Relaxed structures: SrPbHfTiO6

Biaxial strain was applied to SrPbHfTiO6 in the (100) plane. Positive strain is tensile. The atoms and the rest of the lattice relaxed, so that the only stress is the imposed one.

SrPbHfTiO6 (I-4), -2% biaxial strain in the (100) plane, relaxed in PBEsol (VASP):
{"group": "C2", "cell": {"a": 7.933, "b": 7.901, "c": 5.507, "beta": 133.92}, "sites": [["Hf", "2a", 0, 0.9993, 0], ["O", "2a", 0, 0.257, 0], ["O", "2a", 0, 0.7435, 0], ["O", "4c", 0.205, 0.4995, 0.9204], ["O", "4c", 0.2202, 0.0033, 0.5144], ["Pb", "2b", 0, 0.7447, 0.5], ["Sr", "2b", 0, 0.2507, 0.5], ["Ti", "2a", 0, 0.4993, 0]]}

SrPbHfTiO6 (I-4), -1% biaxial strain in the (100) plane, relaxed in PBEsol (VASP):
{"group": "C2", "cell": {"a": 7.94, "b": 7.981, "c": 5.563, "beta": 134.47}, "sites": [["Hf", "2a", 0, 0.9995, 0], ["O", "2a", 0, 0.2566, 0], ["O", "2a", 0, 0.7439, 0], ["O", "4c", 0.2041, 0.4991, 0.9199], ["O", "4c", 0.2184, 0.0028, 0.5137], ["Pb", "2b", 0, 0.7465, 0.5], ["Sr", "2b", 0, 0.2502, 0.5], ["Ti", "2a", 0, 0.4994, 0]]}

SrPbHfTiO6 (I-4), +1% biaxial strain in the (100) plane, relaxed in PBEsol (VASP):
{"group": "C2", "cell": {"a": 7.945, "b": 8.143, "c": 5.572, "beta": 134.41}, "sites": [["Hf", "2a", 0, 0.9974, 0], ["O", "2a", 0, 0.2572, 0], ["O", "2a", 0, 0.7462, 0], ["O", "4c", 0.2028, 0.5013, 0.4882], ["O", "4c", 0.2197, 0.0062, 0.9249], ["Pb", "2b", 0, 0.7391, 0.5], ["Sr", "2b", 0, 0.2483, 0.5], ["Ti", "2a", 0, 0.497, 0]]}

SrPbHfTiO6 (I-4), +2% biaxial strain in the (100) plane, relaxed in PBEsol (VASP):
{"group": "C2", "cell": {"a": 7.95, "b": 8.223, "c": 5.541, "beta": 133.87}, "sites": [["Hf", "2a", 0, 0.9937, 0], ["O", "2a", 0, 0.2598, 0], ["O", "2a", 0, 0.7492, 0], ["O", "4c", 0.2055, 0.5039, 0.4891], ["O", "4c", 0.2261, 0.0127, 0.9368], ["Pb", "2b", 0, 0.7264, 0.5], ["Sr", "2b", 0, 0.2451, 0.5], ["Ti", "2a", 0, 0.4927, 0]]}

SrPbHfTiO6 (I-4), +2% biaxial strain in the (100) plane, other dimensions held, relaxed in PBEsol (VASP):
{"group": "C2", "cell": {"a": 8.026, "b": 8.223, "c": 5.619, "beta": 134.43}, "sites": [["Hf", "2a", 0, 0.9936, 0], ["O", "2a", 0, 0.2608, 0], ["O", "2a", 0, 0.7497, 0], ["O", "4c", 0.2102, 0.5057, 0.4885], ["O", "4c", 0.2307, 0.0135, 0.9475], ["Pb", "2b", 0, 0.7223, 0.5], ["Sr", "2b", 0, 0.2427, 0.5], ["Ti", "2a", 0, 0.4925, 0]]}
